Relaxed structures: Ge8S3SeTe4

The amount of Sb in Ge8S3SeTe4 was varied, by putting it in place of one Ge atom (site 6 of 8) in cells of 48, 32 and 16 atoms. In each cell the atoms and the lattice relaxed.

Ge8S3SeTe4 (Cm), relaxed in HSE06:
{"group": "Cm", "cell": {"a": 18.04, "b": 3.966, "c": 13.219, "beta": 120.69}, "sites": [["Ge", "2a", 0.0066, 0, 0.9955], ["Ge", "2a", 0.1218, 0, 0.3939], ["Ge", "2a", 0.1715, 0.5, 0.8733], ["Ge", "2a", 0.2543, 0.5, 0.2525], ["Ge", "2a", 0.2796, 0, 0.7872], ["Ge", "2a", 0.3683, 0.5, 0.6352], ["Ge", "2a", 0.3877, 0, 0.1233], ["Ge", "2a", 0.4826, 0, 0.517], ["S", "2a", 0.0042, 0, 0.6453], ["S", "2a", 0.3248, 0.5, 0.9263], ["S", "2a", 0.4049, 0, 0.7747], ["Se", "2a", 0.0404, 0.5, 0.1416], ["Te", "2a", 0.157, 0.5, 0.556], ["Te", "2a", 0.1841, 0, 0.0255], ["Te", "2a", 0.2871, 0, 0.4163], ["Te", "2a", 0.42, 0.5, 0.2892]]}

Sb substituting for Ge (site 6 of 8) in Ge8S3SeTe4 (Cm), 4.17% Sb, relaxed in PBEsol (doubtful: the k-mesh, or the interpolation on it, may be too coarse):
48
Lattice="-8.8742 6.0118 -0.2288 8.8742 6.0118 0.2288 -1.3367 6.0118 -10.7755" pbc="T T T"
Te -7.246 12.028 -10.66
Te 1.632 10.02 -10.444
Te 1.628 14.024 -10.431
Ge -4.325 8.022 -9.564
Ge -4.325 12.018 -9.564
Ge 4.548 10.02 -9.344
Se -1.721 8.018 -9.115
Se -1.721 12.021 -9.115
Se -1.72 16.032 -9.107
Ge -7.686 10.02 -8.313
Ge 1.166 8.028 -8.08
Ge 1.166 12.012 -8.08
Te -4.976 10.02 -7.715
Te 3.891 8.022 -7.509
Te 3.891 12.017 -7.509
Ge -2.107 5.982 -6.774
Ge -2.107 14.058 -6.774
Ge -2.112 10.02 -6.743
Te 0.636 6.013 -6.217
Te 0.636 10.02 -6.206
Te 0.636 14.026 -6.217
Ge -5.434 8.022 -5.335
Ge 3.44 6.005 -5.106
Ge 3.437 10.02 -5.099
Te -2.605 7.998 -4.884
Te -2.605 12.041 -4.884
Te 6.268 10.02 -4.67
S -5.916 6.022 -3.86
S -5.912 10.02 -3.871
Ge 0.547 4.008 -3.832
Ge 0.551 7.98 -3.825
Ge 0.551 12.059 -3.825
S 2.958 8.006 -3.632
Ge -2.263 5.953 -2.452
Sb -2.424 10.02 -2.435
S 0.133 2.028 -2.238
S 0.133 5.988 -2.238
Ge 6.611 8.074 -2.223
S 0.114 10.02 -2.216
Ge -5.069 8.011 -1.621
Ge 3.805 6.016 -1.392
Ge 3.785 10.02 -1.387
S -2.652 4.008 -0.869
S -2.645 7.872 -0.835
S 6.229 6.156 -0.607
Ge -8.824 6.025 -0.256
Ge 0.046 4.008 -0.027
Ge 0.05 8.002 -0.028

Sb substituting for Ge (site 6 of 8) in Ge8S3SeTe4 (Cm), 4.17% Sb, relaxed in HSE06:
48
Lattice="-8.9927 5.9959 -0.5806 8.9927 5.9959 0.5806 -1.7633 5.9959 -11.4893" pbc="T T T"
Te -7.646 11.988 -11.568
Te 1.347 13.995 -10.988
Te 1.357 9.993 -10.931
Ge -4.661 7.997 -10.283
Ge -4.661 11.99 -10.283
Se -2.067 7.998 -9.864
Se -2.067 11.989 -9.864
Se -2.05 15.989 -9.856
Ge 4.333 9.993 -9.703
Ge -8.032 9.993 -9.013
Ge 0.94 7.993 -8.41
Te -5.312 9.993 -8.444
Ge 0.94 11.993 -8.41
Te 3.668 8.004 -7.88
Te 3.668 11.983 -7.88
Ge -2.43 5.99 -7.127
Ge -2.44 9.993 -7.115
Ge -2.43 13.997 -7.127
Te 0.348 5.993 -6.587
Te 0.345 9.993 -6.589
Te 0.348 13.993 -6.587
Ge -5.815 7.996 -5.919
Ge 3.177 5.995 -5.338
Te -3.021 7.99 -5.308
Ge 3.182 9.993 -5.333
Te -3.021 11.996 -5.308
Te 5.979 9.993 -4.759
S -6.317 6.002 -4.464
S -6.318 9.993 -4.48
Ge 0.313 3.997 -4.071
Ge 0.319 7.981 -4.039
Ge 0.319 12.005 -4.039
S 2.676 7.988 -3.884
Sb -2.519 9.993 -2.666
Ge -2.353 5.935 -2.594
S 0.009 2.014 -2.489
S 0.009 5.981 -2.489
S 0.02 9.993 -2.412
Ge 6.64 8.056 -2.014
Ge -5.032 3.997 -1.77
Ge -5.031 8.057 -1.766
Ge 3.961 5.933 -1.185
S -2.655 7.88 -1.053
S -2.645 3.997 -1.022
Ge -8.774 5.979 -0.593
S 6.338 6.11 -0.473
Ge 0.197 3.997 0.012
Ge 0.218 8.011 -0.012

Sb substituting for Ge (site 6 of 8) in Ge8S3SeTe4 (Cm), 6.25% Sb, relaxed in PBEsol:
32
Lattice="-0.0536 -8.0565 -0.0232 8.8856 2.0751 0.249 1.346 -1.9714 10.6509" pbc="T T T"
Te 2.959 -3.998 0.301
Te 2.987 0.007 0.367
Ge 5.872 -3.96 1.404
Ge 5.877 0.042 1.432
Se 8.5 0.042 1.923
Se 8.454 -4.086 1.976
Ge 2.496 -5.934 2.586
Ge 2.508 -2.019 2.659
Te 5.179 -6.043 3.262
Te 5.219 -2.007 3.278
Ge 8.111 -5.867 3.991
Ge 8.06 -1.935 4.235
Te 1.921 -8.056 4.497
Te 1.937 -4.029 4.531
Ge 4.725 -7.922 5.547
Ge 4.721 -3.948 5.608
Te 7.565 -4.012 6.067
Te 7.572 0.092 6.071
Ge 1.867 -1.869 6.814
Ge 1.864 -6.005 6.884
S 4.24 -1.966 7.049
S 4.259 -6.019 7.075
S 1.427 -8.041 8.442
Sb 7.715 -1.881 8.351
Ge 7.917 -5.946 8.488
S 1.512 -4.172 8.595
Ge 5.225 -3.848 9.222
Ge 5.144 -8.044 9.255
S 7.55 -7.955 10.106
S 7.581 -4.108 10.132
Ge 1.43 -5.843 10.48
Ge 1.394 -1.982 10.638

Sb substituting for Ge (site 6 of 8) in Ge8S3SeTe4 (Cm), 12.5% Sb, relaxed in PBEsol:
16
Lattice="-0.003 -4.0153 -0.0017 -8.8398 -2.0145 -0.2404 -1.3493 -2.0137 -10.6824" pbc="T T T"
Te -7.241 -4.025 -10.549
Ge -4.328 -4.022 -9.496
Se -1.732 -4.027 -8.961
Ge -7.654 -6.031 -8.272
Te -4.965 -6.036 -7.601
Ge -2.058 -2.003 -6.91
Te -8.209 -4.03 -6.356
Ge -5.415 -4.014 -5.324
Te -2.582 -4.019 -4.898
Ge -8.279 -6.027 -4.026
S -5.887 -2.016 -3.811
Sb -2.489 -2.009 -2.558
S -8.721 -4.04 -2.338
Ge -5.038 -4.015 -1.626
S -2.648 -4.026 -0.679
Ge -8.793 -6.017 -0.356

Sb substituting for Ge (site 6 of 8) in Ge8S3SeTe4 (Cm), 12.5% Sb, relaxed in HSE06:
16
Lattice="-0.0023 -4.0705 0.0105 -9.0111 -2.0396 -0.7663 -1.998 -2.0076 -11.4176" pbc="T T T"
Ge -10.736 -4.057 -12.117
Te -7.889 -4.064 -11.57
Ge -4.858 -4.034 -10.307
Se -2.285 -4.066 -9.742
Ge -8.309 -6.121 -9.023
Te -5.569 -6.12 -8.508
Te -8.929 -4.082 -7.226
Ge -2.639 -1.993 -7.243
Ge -5.975 -3.981 -6.05
Te -3.284 -4.031 -5.477
Ge -8.682 -6.151 -4.627
S -6.34 -2.035 -4.568
S -8.863 -4.129 -3.029
Sb -2.293 -1.839 -2.769
Ge -5.092 -4.081 -1.866
S -2.714 -4.143 -1.09
